Relaxed structures: BeZnI4

In BeZnI4, a fraction x of the I atoms was replaced by Br. Every composition used one cell of 6 atoms with 4 of these sites, and the atoms and the lattice relaxed.

BeZnI3Br (P1), relaxed in r2SCAN+D3(BJ):
6
Lattice="-3.1463 3.0483 5.6453 3.1511 -3.008 5.6264 3.0812 2.9377 -5.6235" pbc="T T T"
I 1.703 1.302 -1.439
Zn 6.222 -0.075 0.014
I 4.535 1.361 1.368
Br 1.367 1.739 4.403
Be 0.011 2.97 5.602
I -1.464 1.602 6.999

BeZnI2Br2 (C2), relaxed in rVV10:
{"group": "C2", "cell": {"a": 8.391, "b": 10.707, "c": 5.844, "beta": 132.23}, "sites": [["Be", "2b", 0, 0.4909, 0.5], ["Br", "4c", 0.2174, 0.3783, 0.9279], ["I", "4c", 0.2298, 0.625, 0.4795], ["Zn", "2a", 0, 0.0024, 0]]}

BeZnI2Br2 (C2), relaxed in r2SCAN+D3(BJ):
{"group": "C2", "cell": {"a": 8.42, "b": 10.85, "c": 5.963, "beta": 133.31}, "sites": [["Be", "2b", 0, 0.4919, 0.5], ["Br", "4c", 0.2205, 0.3811, 0.9221], ["I", "4c", 0.2319, 0.622, 0.4881], ["Zn", "2a", 0, 0.0017, 0]]}

BeZnIBr3 (P1), relaxed in rVV10:
6
Lattice="-3.1993 2.8284 5.3433 3.0377 -2.9201 5.3012 3.0817 2.7967 -5.3923" pbc="T T T"
Zn 3.079 2.796 -5.371
Br 1.695 1.19 -1.335
Be 3.095 -0.014 -0.098
Br 4.447 1.261 1.114
Br 1.172 1.493 4.009
I -1.506 1.42 6.748

BeZnIBr3 (P1), relaxed in r2SCAN+D3(BJ):
6
Lattice="-3.13 2.8721 5.4009 3.006 -2.9696 5.381 3.0221 2.8529 -5.4529" pbc="T T T"
Zn 3.017 2.854 -5.436
Br 1.659 1.175 -1.307
Be 3.048 -0.016 -0.083
Br 4.392 1.252 1.109
Br 1.196 1.562 4.088
I -1.479 1.477 6.798

BeZnBr4 (I222), relaxed in rVV10:
{"group": "I222", "cell": {"a": 5.543, "b": 6.031, "c": 10.164}, "sites": [["Be", "2d", 0, 0.5, 0], ["Br", "8k", 0.2291, 0.2795, 0.1234], ["Zn", "2a", 0, 0, 0]]}

BeZnBr4 (I222), relaxed in r2SCAN+D3(BJ):
{"group": "I222", "cell": {"a": 5.616, "b": 5.938, "c": 10.279}, "sites": [["Be", "2d", 0, 0.5, 0], ["Br", "8k", 0.2231, 0.2771, 0.1208], ["Zn", "2a", 0, 0, 0]]}
